Ba2GaO4 (I4/mmm)

Ba2GaO4 was derived from Ba2InO4 (I4/mmm) by replacing In by Ga.

We optimised the atoms and lattice with plane-wave r2SCAN in our DFT code, keeping the symmetry. For comparison we relaxed it with PBEsol (our DFT code).

Computing times, on virtual CPUs of a shared AMD EPYC server
Method | k-points | One run
r2SCAN (our DFT code) | 9×9×9 | 80 s on 1 CPU
PBEsol (our DFT code) | 9×9×9 | 74 s on 1 CPU
r2SCAN+SOC (our DFT code) | 9×9×9 | 2 min on 1 CPU
HSE06 (our DFT code) | 7×7×7 | 71 s on 4 CPUs
HSEsol (our DFT code) | 7×7×7 | 42 s on 4 CPUs
One run is the wall time to compute the 7-atom cell from scratch, at fixed geometry with those k-points, plus any analysis of its bands, orbitals and charges, which differs between methods.

The resistivity is only the part that phonons cause in a perfect, ordered crystal, by the Boltzmann equation with harmonic phonons and no thermal expansion. In tests, half of 74 compounds measured 1.1 to 2 times r2SCAN's value, or 1.2 to 2.1 times PBEsol's, in part from their defects. A quarter measured more, carbides often several times as much, and a few about a third less than was computed. Oxides are less sure: in IrO₂, both functionals give only about a quarter of a clean crystal's value. With a mean free path under about 3 nm a real metal's resistivity begins to saturate. That is left out, and may be why PBEsol puts titanium's and vanadium's about 25% high. Vanadium's is 60% high in r2SCAN, which makes its coupling too strong. The mean over directions is the inverse of the mean conductivity, and is near a polycrystal's value.

Property | r2SCAN | PBEsol
Formation energy (eV/atom) | −2.364 | −2.245
Volume per atom (Å³) | 15.28 | 14.94
Resistivity from phonons at 300 K (mean over directions), in μΩ cm | n/a | 72.0
Bulk modulus (GPa) | n/a | 98

It has no band gap in r2SCAN, and the states at the Fermi level are mainly O p. It has none in HSE06 or HSEsol either. VdW-DF2 in the program VASP disagrees on the volume per atom, giving 16.66 Å³.

At 0 K, r2SCAN finds no imaginary vibration in a supercell of 189 atoms.

The crystal is tetragonal (I4/mmm). Its primitive cell in JSON:
{"lattice_angstrom": [[0.0, -4.0263, 0.0], [-4.0263, 0.0, 0.0], [2.0131, -2.0131, -6.5982]], "species": ["O", "O", "O", "O", "Ga", "Ba", "Ba"], "fractional": [[0.5, 0.0, 0.0], [0.0, 0.5, 0.0], [0.1513, 0.8487, 0.6974], [0.8487, 0.1513, 0.3026], [0.0, 0.0, 0.0], [0.3579, 0.6421, 0.2842], [0.6421, 0.3579, 0.7158]]}